Relaxed structures: BaGeP2O8

In BaGeP2O8, every Ge atom was replaced by Zr, Sn or Hf. Each began in the structure of BaGeP2O8, and the atoms and the lattice relaxed within its symmetry.

BaGeP2O8 (C2/m), relaxed in HSE06:
{"group": "C2/m", "cell": {"a": 8.055, "b": 5.079, "c": 7.755, "beta": 94.43}, "sites": [["Ba", "2a", 0, 0, 0], ["Ge", "2c", 0, 0, 0.5], ["O", "4i", 0.1842, 0.5, 0.1198], ["O", "4i", 0.2255, 0, 0.5542], ["O", "8j", 0.0242, 0.2528, 0.3257], ["P", "4i", 0.1342, 0.5, 0.3035]]}

BaGeP2O8 (C2/m), relaxed in r2SCAN:
{"group": "C2/m", "cell": {"a": 7.978, "b": 5.092, "c": 7.734, "beta": 95.07}, "sites": [["Ba", "2a", 0, 0, 0], ["Ge", "2c", 0, 0, 0.5], ["O", "4i", 0.1825, 0.5, 0.1205], ["O", "4i", 0.2292, 0, 0.5493], ["O", "8j", 0.0188, 0.253, 0.3243], ["P", "4i", 0.1306, 0.5, 0.304]]}

BaHfP2O8 (C2/m), relaxed in HSE06:
{"group": "C2/m", "cell": {"a": 8.643, "b": 5.305, "c": 7.91, "beta": 92.77}, "sites": [["Ba", "2a", 0, 0, 0], ["Hf", "2c", 0, 0, 0.5], ["O", "4i", 0.1883, 0.5, 0.0989], ["O", "4i", 0.2228, 0, 0.5897], ["O", "8j", 0.0416, 0.2637, 0.3127], ["P", "4i", 0.141, 0.5, 0.2798]]}

BaZrP2O8 (C2/m), held on the lattice of BaGeP2O8, relaxed in HSE06:
{"group": "C2/m", "cell": {"a": 8.056, "b": 5.079, "c": 7.755, "beta": 94.42}, "sites": [["Ba", "2a", 0, 0, 0], ["O", "4i", 0.1871, 0.5, 0.1002], ["O", "4i", 0.2474, 0, 0.5691], ["O", "8j", 0.0122, 0.2594, 0.2981], ["P", "4i", 0.1236, 0.5, 0.2769], ["Zr", "2c", 0, 0, 0.5]]}

BaZrP2O8 (C2/m), held on the lattice of BaGeP2O8, relaxed in PBEsol:
{"group": "C2/m", "cell": {"a": 7.976, "b": 5.099, "c": 7.692, "beta": 94.92}, "sites": [["Ba", "2a", 0, 0, 0], ["O", "4i", 0.1856, 0.5, 0.0982], ["O", "4i", 0.2481, 0.5, 0.4363], ["O", "8j", 0.0051, 0.2589, 0.2956], ["P", "4i", 0.1193, 0.5, 0.2763], ["Zr", "2c", 0, 0, 0.5]]}

BaZrP2O8 (C2/m), held on the lattice of BaGeP2O8, relaxed in r2SCAN:
{"group": "C2/m", "cell": {"a": 7.978, "b": 5.092, "c": 7.735, "beta": 95.07}, "sites": [["Ba", "2a", 0, 0, 0], ["O", "4i", 0.1846, 0.5, 0.1018], ["O", "4i", 0.2471, 0.5, 0.436], ["O", "8j", 0.005, 0.26, 0.2966], ["P", "4i", 0.1186, 0.5, 0.2777], ["Zr", "2c", 0, 0, 0.5]]}
